Trigonal Cs2MnSe2O6 from first principles

The starting structure is that of Cs2CdSe2O6 (R-3m), with Cd replaced by Mn.

VASP relaxed the atoms and the lattice in PBE+U, with PBE PAW potentials (O, Mn_pv, Se, Cs_sv), a 520 eV cutoff, Gaussian smearing of 0.05 eV, U = 3.9 eV on Mn d and 4×3×3 k-points along the computed cell's own vectors. r2SCAN was run once at that geometry, with no U, from the same starting spins. The spins are collinear and spin–orbit coupling is left out, so no moment has an orbital part. An atom's moment is the part within a sphere round it, so the atoms' moments needn't add up to the cell's. In a test, such moments on V to Ni lay typically 0.2 to 0.4 μB from measured ordered moments. In a test, a search of spin orders like the one below ended with antiparallel spins for three in four known antiferromagnets, and with parallel ones for seven in eight ferromagnets.

Computing times, on virtual CPUs of a shared Intel Xeon server
Method | k-points | Work | Runs | Total CPU time
PBE+U (VASP) | 4×3×3 | 1 cell of 22 atoms, relaxed | 7 | 2.1 h
r2SCAN (VASP) | 4×3×3 | 1 cell of 22 atoms, fixed geometry | 1 | 40 min
A total includes any relaxation, mostly from another method's geometry, and further runs for band edges, spin states, other properties or references, whose cells and meshes can differ.

The PBE+U formation energy is against the pure elements, each relaxed by the same method but with no U on Mn. It includes the fitted corrections of Wang et al. (2021) that the Materials Project uses: −0.687 eV for each O and −1.668 eV for each Mn. In a test on known compounds, such values lay typically 0.05 eV per atom from measured enthalpies, and over 0.18 in one case of ten. It doesn't show whether the crystal is stable against other compounds.

The crystal is trigonal (R-3m). Its 22-atom cell in fractional coordinates:
a, b, c = 5.824, 7.884, 9.802 Å; α, β, γ = 111.44°, 90°, 90°
O 0.5 0.4562 0.2566
O 0.2653 0.2214 0.0219
O 0.7347 0.2214 0.0219
O 0.5 0.5438 0.7434
O 0.2653 0.7786 0.9781
O 0.7347 0.7786 0.9781
O 0 0.9562 0.7566
O 0.7653 0.7214 0.5219
O 0.2347 0.7214 0.5219
O 0 0.0438 0.2434
O 0.7653 0.2786 0.4781
O 0.2347 0.2786 0.4781
Mn 0 0 0
Mn 0.5 0.5 0.5
Se 0.5 0.2323 0.1339
Se 0.5 0.7677 0.8661
Se 0 0.7323 0.6339
Se 0 0.2677 0.3661
Cs 0 0.4029 0.7985
Cs 0 0.5971 0.2015
Cs 0.5 0.9029 0.2985
Cs 0.5 0.0971 0.7015

Spin moments in μB, in the same order of atoms:
PBE+U: −0.01 0.01 0.01 −0.01 0.01 0.01 0.01 −0.01 −0.01 0.01 −0.01 −0.01 4.65 −4.65 0.00 0.00 0.00 0.00 0.00 0.00 0.00 0.00
r2SCAN: −0.02 0.02 0.02 −0.02 0.02 0.02 0.02 −0.02 −0.02 0.02 −0.02 −0.02 4.58 −4.58 0.00 0.00 0.00 0.00 0.00 0.00 0.00 0.00

Property | Method and value
Net spin moment of the 22-atom cell | PBE+U gives 0.00 μB, r2SCAN gives 0.00 μB
Formation energy | PBE+U gives −1.749 eV/atom
Volume | PBE+U gives 19.04 Å³ per atom

In PBE+U the state given has antiparallel spins that cancel, and a gap at the computed k-points. Its spins started with sizes of 5 μB on Mn. The cell was doubled to hold this order. The crystal was first relaxed from a start with parallel spins, and two other patterns of signs were then tried at that geometry. The lower lay 4 meV per atom of Mn below the first state, so it was relaxed in its turn and is the one given. The first had parallel spins, with a net moment of 10.00 μB for this cell. So small a difference leaves the true order open. The relaxation kept the symmetry of the atoms and their starting spins. Any distortions of under 0.02 Å were then averaged out.